Relaxed structures: NbW6

A uniaxial stress strained NbW6 along [001]. Positive strain is tensile. Indices refer to the conventional cell of the ordered crystal (Fmmm). On the cubic axes of the simpler crystal in which Nb and W aren't told apart, [001] is of the type <110>. The atoms and the rest of the lattice relaxed, so that the only stress is the imposed one.

NbW6 (Fmmm), relaxed in PBE (VASP):
{"group": "Fmmm", "cell": {"a": 3.198, "b": 4.524, "c": 31.708}, "sites": [["Nb", "4b", 0, 0, 0.5], ["W", "8i", 0, 0, 0.0735], ["W", "8i", 0, 0, 0.2146], ["W", "8i", 0, 0, 0.3561]]}

NbW6 (Fmmm), -1% uniaxial strain along [001], relaxed in PBE (VASP):
{"group": "Fmmm", "cell": {"a": 3.207, "b": 4.54, "c": 31.391}, "sites": [["Nb", "4b", 0, 0, 0.5], ["W", "8i", 0, 0, 0.0734], ["W", "8i", 0, 0, 0.2146], ["W", "8i", 0, 0, 0.3562]]}

NbW6 (Fmmm), -0.5% uniaxial strain along [001], relaxed in PBE (VASP):
{"group": "Fmmm", "cell": {"a": 3.202, "b": 4.532, "c": 31.549}, "sites": [["Nb", "4b", 0, 0, 0.5], ["W", "8i", 0, 0, 0.0735], ["W", "8i", 0, 0, 0.2146], ["W", "8i", 0, 0, 0.3561]]}

NbW6 (Fmmm), +0.5% uniaxial strain along [001], relaxed in PBE (VASP):
{"group": "Fmmm", "cell": {"a": 3.194, "b": 4.516, "c": 31.866}, "sites": [["Nb", "4b", 0, 0, 0.5], ["W", "8i", 0, 0, 0.0736], ["W", "8i", 0, 0, 0.2146], ["W", "8i", 0, 0, 0.356]]}

NbW6 (Fmmm), +1% uniaxial strain along [001], relaxed in PBE (VASP):
{"group": "Fmmm", "cell": {"a": 3.19, "b": 4.509, "c": 32.025}, "sites": [["Nb", "4b", 0, 0, 0.5], ["W", "8i", 0, 0, 0.0736], ["W", "8i", 0, 0, 0.2146], ["W", "8i", 0, 0, 0.356]]}

NbW6 (Fmmm), +1% uniaxial strain along [001], other dimensions held, relaxed in PBE (VASP):
{"group": "Fmmm", "cell": {"a": 3.198, "b": 4.524, "c": 32.025}, "sites": [["Nb", "4b", 0, 0, 0.5], ["W", "8i", 0, 0, 0.0737], ["W", "8i", 0, 0, 0.2146], ["W", "8i", 0, 0, 0.356]]}
